Orthorhombic KGdAsP from first principles

The starting structure is that of KAs (P212121), with the K on one of its sites replaced by Gd, and the As on one of its sites replaced by P.

VASP relaxed the atoms and the lattice in PBE+U, with PBE PAW potentials (P, K_sv, As, Gd), a 520 eV cutoff, Gaussian smearing of 0.1 eV, U = 6 eV on Gd f and 5×3×3 k-points along the computed cell's own vectors. The spins are collinear and spin–orbit coupling is left out, so no moment has an orbital part. An atom's moment is the part within a sphere round it, so the atoms' moments needn't add up to the cell's. In a test, a search of spin orders like the one below ended with antiparallel spins for three in four known antiferromagnets, and with parallel ones for seven in eight ferromagnets.

Computing times, on virtual CPUs of a shared server
Method | k-points | Work | Runs | Total CPU time
PBE+U (VASP) | 5×3×3 | 1 cell of 16 atoms, relaxed | 7 | 8.7 h
A total includes any relaxation, mostly from another method's geometry, and further runs for band edges, spin states, other properties or references, whose cells and meshes can differ.

The atoms moved far, or the cell changed much in shape, as it relaxed. So its bonds may not be those of the starting structure. The PBE+U formation energy is against the pure elements, each relaxed by the same method, and has no fitted corrections. In a test on known compounds, such values lay typically 0.05 eV per atom from measured enthalpies, and over 0.18 in one case of ten. It doesn't show whether the crystal is stable against other compounds.

Net spin moment of the 16-atom cell: PBE+U gives 0.00 μB
Formation energy: PBE+U gives −0.773 eV/atom
Volume: PBE+U gives 28.98 Å³ per atom

In PBE+U the state given has antiparallel spins that cancel, and a gap at the computed k-points. Its spins started with sizes of 7 μB on Gd. The crystal was first relaxed from a start with parallel spins, and two other patterns of signs were then tried at that geometry. The lower lay 4 meV per atom of Gd below the first state, so it was relaxed in its turn and is the one given. The first had parallel spins, with a net moment of 28.00 μB for this cell. So small a difference leaves the true order open. The relaxation kept the symmetry of the atoms and their starting spins. Any distortions of under 0.02 Å were then averaged out.

The crystal is orthorhombic (P212121). Its 16-atom cell in POSCAR format:
KGdAsP
1.0
5.5146 0 0
0 8.469 0
0 0 9.9298
P K As Gd
4 4 4 4
Direct
0.597 0.566 0.4488
0.097 0.934 0.5512
0.403 0.066 0.0512
0.903 0.434 0.9488
0.8784 0.2849 0.6324
0.3784 0.2151 0.3676
0.1216 0.7849 0.8676
0.6216 0.7151 0.1324
0.3552 0.5226 0.6425
0.8552 0.9774 0.3575
0.6448 0.0226 0.8575
0.1448 0.4774 0.1425
0.0896 0.6511 0.4043
0.5896 0.8489 0.5957
0.9104 0.1511 0.0957
0.4104 0.3489 0.9043

Spin moments in μB, in the same order of atoms:
PBE+U: −0.04 −0.04 0.04 0.04 0.00 0.00 0.00 0.00 −0.01 −0.01 0.01 0.01 6.91 6.91 −6.91 −6.91